Y3Co7Ni2 (R-3m)

The starting structure is a calculated one from the Open Quantum Materials Database.

Structure relaxed by PBEsol in a DFT program. Relaxed separately: the hybrid HSE06, the machine-learned potential SevenNet-0 and r2SCAN.

Computing times, on virtual CPUs of a shared AMD EPYC server
Method | k-points | One run
PBEsol | 8×8×8 | 83 s on 2 CPUs
r2SCAN | 8×8×8 | 1.7 min on 2 CPUs
HSE06 | 8×8×8 | 2.9 min on 16 CPUs
SevenNet-0 | n/a | under 1 s on 1 CPU
PBEsol+DMFT (w2dynamics) | 8×8×8 | not given
One run is the wall time to compute the 12-atom cell from scratch, at fixed geometry with those k-points, plus any analysis of its bands, orbitals and charges, which differs between methods. DMFT's k-points and times are for primitive cells, which can have fewer atoms, and one run covers its bands and all the iterations of its loop.

HSE06 tends to make a metal's bands too wide and its moments too large, so a GGA is often nearer to measurement. The density of states is a broadened average over interpolated bands, and can be 20% or more from the value at the Fermi level itself. Bulk Y3Co7Ni2 was computed with parallel spins. At its relaxed geometry under PBEsol, the lower of two antiparallel starts ends within 15 meV per magnetic atom, so the true order is left open.

The crystal is trigonal (R-3m). Its primitive cell in POSCAR format:
Y3Co7Ni2
1.0
-4.8594 0 0
2.4297 -4.2083 0
2.4297 1.4028 8.1
Co Ni Y
7 2 3
Direct
0 0.5 0.5
0.3373 0.4191 0.7564
0.6627 0.5809 0.2436
0.3373 0.9182 0.7564
0.6627 0.0818 0.2436
0.8382 0.4191 0.7564
0.1618 0.5809 0.2436
0.6668 0.3334 0.0002
0.3332 0.6666 0.9998
0 0 0
0.279 0.1395 0.4185
0.721 0.8605 0.5815

Formation energy (eV/atom): PBEsol gives −0.209, SevenNet-0 gives −0.218
Spin moment per atom (μB): PBEsol gives 0.63, HSE06 gives 1.00, r2SCAN gives 0.83
Volume per atom (Å³): PBEsol gives 13.80, SevenNet-0 gives 14.51
Bulk modulus (GPa): PBEsol gives 144, SevenNet-0 gives 123
Density of states within 0.4 eV of E_F (states/eV per atom): PBEsol gives 1.23, HSE06 gives 0.31, r2SCAN gives 0.95
Shear modulus (GPa): PBEsol gives 49, SevenNet-0 gives 36

It has no band gap in PBEsol, and the states at the Fermi level are mainly Co d. It has none in HSE06 either. Dynamical mean-field theory (PBEsol+DMFT in w2dynamics; U = 7.3 eV and J = 0.88 eV on Co d; U = 8.5 eV and J = 0.93 eV on Ni d) describes the paramagnet at 600 K. Such results depend on U and J. The paramagnet is a Fermi liquid. It has a mass enhancement of 1.8 and no large unscreened d moment.

At 0 K, r2SCAN finds it unstable against strain.